Crystal record: Co5Te8 (C2/m)

Co5Te8 was derived from V5Te8 (C2/m) by replacing V by Co.

Structure relaxed by PBEsol in the program Quantum ESPRESSO. Also run on that structure: r2SCAN (VASP). Relaxed separately: the machine-learned potential PET-OMat-S.

Computing times, on virtual CPUs of a shared Intel Xeon server
Method | k-points | One run
PBEsol (Quantum ESPRESSO) | 6×6×5 | 7.5 min on 16 CPUs
r2SCAN (VASP) | 6×6×5 | not given
PET-OMat-S | n/a | under 1 s on 1 CPU
PBEsol+DMFT (w2dynamics) | 6×6×6 | not given
One run is the wall time to compute the 13-atom cell from scratch, at fixed geometry with those k-points, plus any analysis of its bands, orbitals and charges, which differs between methods. DMFT's k-points and times are for primitive cells, which can have fewer atoms, and one run covers its bands and all the iterations of its loop.

The density of states is a broadened average over interpolated bands, and can be 20% or more from the value at the Fermi level itself. The spins were started parallel, and another order may lie lower.

The crystal is monoclinic (C2/m). Its primitive cell in extended XYZ format, in Å:
13
Lattice="5.2616 -3.8028 -0.0374 5.2616 3.8028 -0.0374 -5.1947 0 6.6238" pbc="T T T"
Co 0 0 0
Co 2.664 -1.828 3.275
Co 2.664 1.828 3.275
Co 2.683 0 0.029
Co 2.646 0 6.52
Te -1.361 0 2.213
Te 6.689 0 4.336
Te 1.323 0 4.371
Te 4.005 0 2.178
Te 6.628 -1.894 1.069
Te -1.299 1.894 5.48
Te -1.299 -1.894 5.48
Te 6.628 1.894 1.069

Property | PBEsol | PET-OMat-S | r2SCAN
Formation energy (eV/atom) | −0.161 | −0.184 | n/a
Spin moment per atom (μB) | 0.09 | n/a | 0.15
Volume per atom (Å³) | 20.28 | 21.17 | n/a
Bulk modulus (GPa) | n/a | 58 | n/a
Density of states within 0.4 eV of E_F (states/eV per atom) | 0.64 | n/a | 0.40

It has no band gap in PBEsol, and the states at the Fermi level are mainly Co d and Te p. In VASP, PBEsol gives a formation energy of −0.235 eV/atom. Dynamical mean-field theory (PBEsol+DMFT in w2dynamics; U = 7.3 eV and J = 0.88 eV on Co d; a static U of 2 eV on Te p) describes the paramagnet at 600 K. Such results depend on U and J, and some true Mott insulators stay metals. The paramagnet is a Fermi liquid. It has a mass enhancement of 1.4 and no large unscreened d moment.

At 0 K, PET-OMat-S finds no imaginary vibration in a supercell of 52 atoms.